Relaxed structures: Ti5Pb3

A uniaxial stress strained Ti5Pb3 along [0001]. Positive strain is tensile. The atoms and the rest of the lattice relaxed, so that the only stress is the imposed one.

Ti5Pb3 (P63/mcm), -1.2% uniaxial strain along [0001], relaxed in r2SCAN (VASP):
{"group": "P6_3/mcm", "cell": {"a": 8.188, "c": 5.461}, "sites": [["Pb", "6g", 0, 0.3899, 0.75], ["Ti", "4d", "1/3", "2/3", 0], ["Ti", "6g", 0, 0.2394, 0.25]]}

Ti5Pb3 (P63/mcm), -1.2% uniaxial strain along [0001], relaxed in PBEsol (VASP):
{"group": "P6_3/mcm", "cell": {"a": 8.121, "c": 5.406}, "sites": [["Pb", "6g", 0, 0.3901, 0.75], ["Ti", "4d", "1/3", "2/3", 0], ["Ti", "6g", 0, 0.2398, 0.25]]}

Ti5Pb3 (P63/mcm), +1.2% uniaxial strain along [0001], relaxed in r2SCAN (VASP):
{"group": "P6_3/mcm", "cell": {"a": 8.157, "c": 5.594}, "sites": [["Pb", "6g", 0, 0.3897, 0.75], ["Ti", "4d", "1/3", "2/3", 0], ["Ti", "6g", 0, 0.244, 0.25]]}

Ti5Pb3 (P63/mcm), +1.2% uniaxial strain along [0001], relaxed in PBEsol (VASP):
{"group": "P6_3/mcm", "cell": {"a": 8.089, "c": 5.537}, "sites": [["Pb", "6g", 0, 0.39, 0.75], ["Ti", "4d", "1/3", "2/3", 0], ["Ti", "6g", 0, 0.244, 0.25]]}

Ti5Pb3 (P63/mcm), +2.4% uniaxial strain along [0001], relaxed in r2SCAN (VASP):
{"group": "P6_3/mcm", "cell": {"a": 8.143, "c": 5.66}, "sites": [["Pb", "6g", 0, 0.3897, 0.75], ["Ti", "4d", "1/3", "2/3", 0], ["Ti", "6g", 0, 0.2456, 0.25]]}

Ti5Pb3 (P63/mcm), +2.4% uniaxial strain along [0001], relaxed in PBEsol (VASP):
{"group": "P6_3/mcm", "cell": {"a": 8.074, "c": 5.603}, "sites": [["Pb", "6g", 0, 0.3901, 0.75], ["Ti", "4d", "1/3", "2/3", 0], ["Ti", "6g", 0, 0.2455, 0.25]]}

Ti5Pb3 (P63/mcm), +2.4% uniaxial strain along [0001], other dimensions held, relaxed in r2SCAN (VASP):
{"group": "P6_3/mcm", "cell": {"a": 8.171, "c": 5.66}, "sites": [["Pb", "6g", 0, 0.3893, 0.75], ["Ti", "4d", "1/3", "2/3", 0], ["Ti", "6g", 0, 0.2461, 0.25]]}

Ti5Pb3 (P63/mcm), +2.4% uniaxial strain along [0001], other dimensions held, relaxed in PBEsol (VASP):
{"group": "P6_3/mcm", "cell": {"a": 8.104, "c": 5.603}, "sites": [["Pb", "6g", 0, 0.3897, 0.75], ["Ti", "4d", "1/3", "2/3", 0], ["Ti", "6g", 0, 0.246, 0.25]]}
